Magnetic moments of Gd3In2Cu5Se8 (Cm)

The starting structure is that of Lu3Tl2Cu5Se8 (Cm), with Lu replaced by Gd, and Tl replaced by In.

Method
VASP relaxed the atoms and the lattice in PBE+U, with PBE PAW potentials (Cu, Se, In_d, Gd), a 520 eV cutoff, Gaussian smearing of 0.05 eV, U = 6 eV on Gd f and 6×6×6 k-points along the computed cell's own vectors. The spins are collinear and spin–orbit coupling is left out, so no moment has an orbital part. An atom's moment is the part within a sphere round it, so the atoms' moments needn't add up to the cell's. In a test, a search of spin orders like the one below ended with antiparallel spins for three in four known antiferromagnets, and with parallel ones for seven in eight ferromagnets.

Computing times, on virtual CPUs of a shared server
Method | k-points | Work | Runs | Total CPU time
PBE+U (VASP) | 6×6×6 | 1 cell of 18 atoms, relaxed | 7 | 88 h
A total includes any relaxation, mostly from another method's geometry, and further runs for band edges, spin states, other properties or references, whose cells and meshes can differ.

The PBE+U formation energy is against the pure elements, each relaxed by the same method. It includes the fitted corrections of Wang et al. (2021) that the Materials Project uses: −0.472 eV for each Se. In a test on known compounds, such values lay typically 0.05 eV per atom from measured enthalpies, and over 0.18 in one case of ten. It doesn't show whether the crystal is stable against other compounds.

Results
Property | Method and value
Net spin moment of the 18-atom cell | PBE+U gives 21.00 μB
Formation energy | PBE+U gives −1.087 eV/atom
Volume | PBE+U gives 23.20 Å³ per atom

In PBE+U the state given has parallel spins, and a gap at the computed k-points. Its spins started with sizes of 1 μB on Cu and 7 μB on Gd. The crystal was first relaxed from a start with parallel spins, and one other pattern of signs was then tried at that geometry. The first state is the one given. The other had antiparallel spins that don't cancel, with a net moment of 7.00 μB for this cell, and lay within 1 meV per atom of Gd of it, above or below. So small a difference leaves the true order open. The relaxation kept the symmetry of the atoms and their starting spins. Any distortions of under 0.02 Å were then averaged out.

Structure
The crystal is monoclinic (Cm). Its 18-atom cell in POSCAR format:
Gd3In2Cu5Se8
1.0
0 -4.1264 0
-7.2085 2.0632 -0.0092
-2.0263 2.0632 -14.0408
Cu Se In Gd
5 8 2 3
Direct
0.7305 0.4837 0.9774
0.6481 0.6983 0.5978
0.9856 0.2153 0.7559
0.7819 0.2414 0.3224
0.588 0.9166 0.2594
0.5755 0.3132 0.8378
0.3289 0.6734 0.9844
0.6887 0.2311 0.1463
0.8097 0.8859 0.7334
0.0506 0.4957 0.6054
0.6808 0.9254 0.4362
0.3798 0.3801 0.3794
0.9908 0.7775 0.2042
0.0109 0.0284 0.9934
0.36 0.1343 0.5856
0.0339 0.6597 0.408
0.3355 0.4955 0.1756
0.2029 0.6157 0.7901

Spin moments in μB, in the same order of atoms:
PBE+U: −0.01 −0.01 −0.01 −0.02 −0.02 −0.02 −0.02 −0.03 −0.03 −0.02 −0.03 −0.03 −0.03 0.00 −0.01 6.87 6.87 6.87